Tetragonal Ti2TaMn from first principles

The starting structure is a calculated one from the Alexandria database (agm005759070).

How was it computed?
Structure relaxed by PBEsol in the program VASP. Also run on that structure: MN15-L (VASP) and r2SCAN (GPAW). Relaxed separately: the machine-learned potential PET-OMat-S.

Computing times, on virtual CPUs of a shared Intel Xeon server
Method | k-points | One run
PBEsol (VASP) | 9×9×9 | not given
MN15-L (VASP) | 9×9×9 | not given
r2SCAN (GPAW) | 9×9×9 | 17 min on 8 CPUs
PET-OMat-S | n/a | under 1 s on 1 CPU
One run is the wall time to compute the 8-atom cell from scratch, at fixed geometry with those k-points, plus any analysis of its bands, orbitals and charges, which differs between methods.

The properties listed below are for a state with no moment on Mn. The formation energy's elemental references include antiferromagnetic fcc Mn. MN15-L is a nonseparable meta-GGA of the Minnesota family, fitted mostly to molecules. The density of states is a broadened average over interpolated bands, and can be 20% or more from the value at the Fermi level itself.

Where are the atoms?
data_Ti2TaMn
_symmetry_space_group_name_H-M 'I4/mmm'
_symmetry_Int_Tables_number 139
_cell_length_a 4.249
_cell_length_b 4.249
_cell_length_c 13.301
_cell_angle_alpha 90
_cell_angle_beta 90
_cell_angle_gamma 90
loop_
_atom_site_label
_atom_site_fract_x
_atom_site_fract_y
_atom_site_fract_z
Ti1 0 0.5 0
Ti2 0 0 0.1406
Mn1 0 0.5 0.25
Ta1 0 0 0.3604

What does the calculation predict?
Property | Method and value
Formation energy (eV/atom) | PBEsol gives −0.115, PET-OMat-S gives −0.131
Volume per atom (Å³) | PBEsol gives 15.01, PET-OMat-S gives 15.56
Bulk modulus (GPa) | PET-OMat-S gives 155
Density of states at E_F (states/eV per atom) | PBEsol gives 1.26, MN15-L gives 1.08, r2SCAN gives 1.12

It has no band gap in PBEsol, and the states at the Fermi level are mainly Ti d and Mn d.

What is known of its stability?
At 0 K, PET-OMat-S finds no imaginary vibration in a supercell of 32 atoms.